Relaxed structures: HfAu5Zn4

Films of HfAu5Zn4 with (110) faces were cut to different thicknesses. Each has the bulk's composition, and bare surfaces. The in-plane lattice was held at the bulk's, and all atoms relaxed.

HfAu5Zn4 (P4/mmm), relaxed in r2SCAN:
{"group": "P4/mmm", "cell": {"a": 3.129, "c": 16.669}, "sites": [["Au", "1d", 0.5, 0.5, 0.5], ["Au", "2h", 0.5, 0.5, 0.1144], ["Au", "2h", 0.5, 0.5, 0.3078], ["Hf", "1a", 0, 0, 0], ["Zn", "2g", 0, 0, 0.2118], ["Zn", "2g", 0, 0, 0.4039]]}

HfAu5Zn4 (P4/mmm), relaxed in PBEsol:
{"group": "P4/mmm", "cell": {"a": 3.108, "c": 16.555}, "sites": [["Au", "1d", 0.5, 0.5, 0.5], ["Au", "2h", 0.5, 0.5, 0.1147], ["Au", "2h", 0.5, 0.5, 0.3079], ["Hf", "1a", 0, 0, 0], ["Zn", "2g", 0, 0, 0.2117], ["Zn", "2g", 0, 0, 0.404]]}

The (110) surface of HfAu5Zn4 (P4/mmm), 4.4 Å film, relaxed in r2SCAN:
20
Lattice="16.6671 0 0 0 4.4256 0 0 0 15.1979" pbc="T T F"
Zn 3.484 2.213 6.307
Zn 13.183 2.213 6.307
Au 8.334 0 6.39
Au 5.02 0 6.543
Au 11.647 0 6.543
Hf 0 2.213 6.547
Au 1.897 0 6.552
Au 14.77 0 6.552
Zn 6.744 2.213 6.562
Zn 9.924 2.213 6.562
Zn 6.744 0 8.636
Zn 9.924 0 8.636
Au 1.897 2.213 8.646
Au 14.77 2.213 8.646
Hf 0 0 8.651
Au 5.02 2.213 8.655
Au 11.647 2.213 8.655
Au 8.334 2.213 8.808
Zn 3.484 0 8.891
Zn 13.183 0 8.891

The (110) surface of HfAu5Zn4 (P4/mmm), 4.4 Å film, relaxed in PBEsol:
20
Lattice="16.5548 0 0 0 4.3958 0 0 0 15.1979" pbc="T T F"
Zn 3.474 2.198 6.317
Zn 13.081 2.198 6.317
Au 8.277 0 6.461
Zn 6.672 2.198 6.54
Zn 9.882 2.198 6.54
Au 1.9 0 6.577
Au 4.993 0 6.551
Au 11.561 0 6.551
Au 14.654 0 6.577
Hf 0 2.198 6.553
Hf 0 0 8.645
Au 1.9 2.198 8.621
Au 4.993 2.198 8.647
Au 11.561 2.198 8.647
Au 14.654 2.198 8.621
Zn 6.672 0 8.658
Zn 9.882 0 8.658
Au 8.277 2.198 8.737
Zn 3.474 0 8.881
Zn 13.081 0 8.881

The (110) surface of HfAu5Zn4 (P4/mmm), 6.6 Å film, relaxed in r2SCAN:
30
Lattice="16.6671 0 0 0 4.4256 0 0 0 17.3958" pbc="T T F"
Au 8.334 0 6.286
Zn 6.829 2.213 6.272
Zn 9.838 2.213 6.272
Au 5.259 0 6.472
Au 11.408 0 6.472
Zn 3.641 2.213 6.506
Zn 13.026 2.213 6.506
Au 1.958 0 6.631
Au 14.709 0 6.631
Hf 0 2.213 6.606
Hf 0 0 8.698
Zn 3.722 0 8.698
Zn 6.881 0 8.698
Zn 9.787 0 8.698
Zn 12.945 0 8.698
Au 1.96 2.213 8.698
Au 5.336 2.213 8.698
Au 8.334 2.213 8.698
Au 11.331 2.213 8.698
Au 14.707 2.213 8.698
Au 1.958 0 10.765
Au 14.709 0 10.765
Hf 0 2.213 10.79
Au 5.259 0 10.923
Au 11.408 0 10.923
Zn 3.641 2.213 10.889
Zn 13.026 2.213 10.889
Au 8.334 0 11.11
Zn 6.829 2.213 11.124
Zn 9.838 2.213 11.124

The (110) surface of HfAu5Zn4 (P4/mmm), 6.6 Å film, relaxed in PBEsol:
30
Lattice="16.5548 0 0 0 4.3958 0 0 0 17.3958" pbc="T T F"
Zn 6.772 2.198 6.31
Zn 9.783 2.198 6.31
Au 8.277 0 6.363
Au 5.217 0 6.493
Au 11.338 0 6.493
Zn 3.604 2.198 6.489
Zn 12.95 2.198 6.489
Au 1.963 0 6.646
Au 14.592 0 6.646
Hf 0 2.198 6.632
Hf 0 0 8.698
Zn 3.689 0 8.698
Zn 6.809 0 8.698
Zn 9.745 0 8.698
Zn 12.866 0 8.698
Au 1.956 2.198 8.698
Au 5.268 2.198 8.698
Au 8.277 2.198 8.698
Au 11.287 2.198 8.698
Au 14.599 2.198 8.698
Au 1.963 0 10.749
Au 14.592 0 10.749
Hf 0 2.198 10.763
Au 5.217 0 10.903
Au 11.338 0 10.903
Zn 3.604 2.198 10.907
Zn 12.95 2.198 10.907
Au 8.277 0 11.033
Zn 6.772 2.198 11.086
Zn 9.783 2.198 11.086

The (110) surface of HfAu5Zn4 (P4/mmm), 8.8 Å film, relaxed in r2SCAN:
40
Lattice="16.6671 0 0 0 4.4256 0 0 0 19.5937" pbc="T T F"
Zn 3.545 2.213 6.425
Zn 6.746 2.213 6.446
Zn 9.921 2.213 6.446
Zn 13.122 2.213 6.425
Au 1.895 0 6.524
Au 5.131 0 6.484
Au 8.334 0 6.475
Au 11.536 0 6.484
Au 14.772 0 6.524
Hf 0 2.213 6.47
Zn 6.736 0 8.629
Zn 9.931 0 8.629
Hf 0 0 8.653
Zn 3.546 0 8.668
Zn 13.121 0 8.668
Au 1.896 2.213 8.733
Au 5.143 2.213 8.739
Au 11.524 2.213 8.739
Au 14.771 2.213 8.733
Au 8.334 2.213 8.775
Au 8.334 0 10.819
Au 1.896 0 10.861
Au 5.143 0 10.855
Au 11.524 0 10.855
Au 14.771 0 10.861
Hf 0 2.213 10.941
Zn 3.546 2.213 10.926
Zn 13.121 2.213 10.926
Zn 6.736 2.213 10.964
Zn 9.931 2.213 10.964
Hf 0 0 13.124
Zn 6.746 0 13.148
Zn 9.921 0 13.148
Au 1.895 2.213 13.07
Au 5.131 2.213 13.109
Au 8.334 2.213 13.118
Au 11.536 2.213 13.109
Au 14.772 2.213 13.07
Zn 3.545 0 13.169
Zn 13.122 0 13.169

The (110) surface of HfAu5Zn4 (P4/mmm), 8.8 Å film, relaxed in PBEsol:
40
Lattice="16.5548 0 0 0 4.3958 0 0 0 19.5937" pbc="T T F"
Zn 3.523 2.198 6.441
Zn 6.7 2.198 6.445
Zn 9.855 2.198 6.445
Zn 13.032 2.198 6.441
Au 5.117 0 6.514
Au 8.277 0 6.519
Au 11.438 0 6.514
Hf 0 2.198 6.522
Au 1.892 0 6.561
Au 14.662 0 6.561
Hf 0 0 8.684
Zn 3.531 0 8.678
Zn 6.692 0 8.664
Zn 9.863 0 8.664
Zn 13.023 0 8.678
Au 1.902 2.198 8.737
Au 5.109 2.198 8.729
Au 11.446 2.198 8.729
Au 14.652 2.198 8.737
Au 8.277 2.198 8.752
Au 8.277 0 10.841
Au 1.902 0 10.857
Au 5.109 0 10.865
Au 11.446 0 10.865
Au 14.652 0 10.857
Hf 0 2.198 10.909
Zn 3.531 2.198 10.916
Zn 6.692 2.198 10.93
Zn 9.863 2.198 10.93
Zn 13.023 2.198 10.916
Au 1.892 2.198 13.033
Au 14.662 2.198 13.033
Hf 0 0 13.071
Zn 6.7 0 13.149
Zn 9.855 0 13.149
Au 5.117 2.198 13.079
Au 8.277 2.198 13.075
Au 11.438 2.198 13.079
Zn 3.523 0 13.153
Zn 13.032 0 13.153
